Tetragonal HfZrCuZn from first principles

This crystal was derived from HfZrPdZn (P4mm) by replacing Pd by Cu.

How was it computed?
Structure relaxed by r2SCAN in our DFT code. Relaxed separately: PBEsol (our DFT code).

Computing times, on virtual CPUs of a shared AMD EPYC server
Method | k-points | One run
r2SCAN (our DFT code) | 12×12×6 | 68 s on 1 CPU
PBEsol (our DFT code) | 12×12×6 | 40 s on 1 CPU
SCAN+rVV10 (VASP) | 12×12×6 | not given
r2SCAN+SOC (our DFT code) | 12×12×6 | 2.1 min on 1 CPU
HSE06 (our DFT code) | 10×10×5 | 60 s on 4 CPUs
One run is the wall time to compute the 4-atom cell from scratch, at fixed geometry with those k-points, plus any analysis of its bands, orbitals and charges, which differs between methods.

The plasma energy is the unscreened one, from the bands' slopes on the Fermi surface, which was sampled on a fine grid of its own, and not on the k-mesh. It is not the plasmon's energy, which is shifted by transitions between bands. Among metals that have been measured, Drude fits to optical data mostly come within 10% of such values for simple and noble metals. They are up to about 40% lower for transition metals and their compounds, and lower still for strongly correlated ones. The mean over directions is a root mean square. Spin-orbit coupling can matter with Hf: in tests on metals with 5d elements, it lowered the plasma energy by 5% typically and 17% at most. The product ρλ of resistivity and mean free path follows from the Fermi surface alone, which was sampled on a fine grid of its own, and not on the k-mesh. It assumes one mean free path λ for all electrons, and gives neither ρ nor λ by itself. The smaller it is, the less resistivity a thin film's or wire's surfaces add. As a guide to real films it is rough: among metals that have been measured, fits to resistivity against thickness match it for some, and are larger for most, at times tenfold. The mean over directions is a harmonic one. Spin-orbit coupling can matter with Hf: in tests on W and Pt, it raised ρλ by 10 to 25%.

Where are the atoms?
The crystal is tetragonal (P4mm). Its primitive cell in POSCAR format:
HfZrCuZn
1.0
3.2186 0 0
0 3.2186 0
0 0 6.761
Zn Zr Cu Hf
1 1 1 1
Direct
0.5 0.5 0.2447
0 0 0.5054
0.5 0.5 0.7696
0 0 0.9944

What does the calculation predict?
Method | Formation energy (eV/atom) | Volume per atom (Å³) | Drude plasma energy (mean over directions), in eV | Resistivity times mean free path, ρλ (mean over directions), in 10⁻¹⁶ Ω m²
r2SCAN | −0.179 | 17.51 | 3.71 | 12.4
PBEsol | −0.177 | 17.06 | 3.87 | 11.9

It has no band gap in r2SCAN, and the states at the Fermi level are mainly Zr d and Hf d. It has none in HSE06 either.

What is known of its stability?
At 0 K, PBEsol finds an imaginary vibration in a supercell of 128 atoms, which may only come from too few k-points.